Relaxed structures: Sn3Si5

In Sn3Si5, every Sn atom was replaced by C, Ge or Pb. Each began in the structure of Sn3Si5, and the atoms and the lattice relaxed within its symmetry.

C3Si5 (Amm2), unstable to distortion according to a learned potential, relaxed in PBEsol (VASP):
{"group": "Amm2", "cell": {"a": 3.221, "b": 5.814, "c": 10.613}, "sites": [["C", "2b", 0.5, 0, 0.2869], ["C", "4e", 0.5, 0.2245, 0.3655], ["Si", "2a", 0, 0, 0.1756], ["Si", "2a", 0, 0, 0.6171], ["Si", "2b", 0.5, 0, 0.7682], ["Si", "4d", 0, 0.2059, 0.9606]]}

Pb3Si5 (Amm2), unstable to distortion according to a learned potential, relaxed in PBEsol (VASP):
{"group": "Amm2", "cell": {"a": 4.234, "b": 8.134, "c": 12.33}, "sites": [["Pb", "2b", 0.5, 0, 0.2328], ["Pb", "4e", 0.5, 0.2339, 0.8851], ["Si", "2a", 0, 0, 0.1104], ["Si", "2a", 0, 0, 0.6266], ["Si", "2b", 0.5, 0, 0.7304], ["Si", "4d", 0, 0.2487, 0.5147]]}

Pb3Si5 (Amm2), held on the lattice of Sn3Si5, relaxed in PBEsol (VASP):
{"group": "Amm2", "cell": {"a": 4.146, "b": 8.2, "c": 11.742}, "sites": [["Pb", "2b", 0.5, 0, 0.2348], ["Pb", "4e", 0.5, 0.2337, 0.8833], ["Si", "2a", 0, 0, 0.109], ["Si", "2a", 0, 0, 0.6265], ["Si", "2b", 0.5, 0, 0.7319], ["Si", "4d", 0, 0.2483, 0.5156]]}
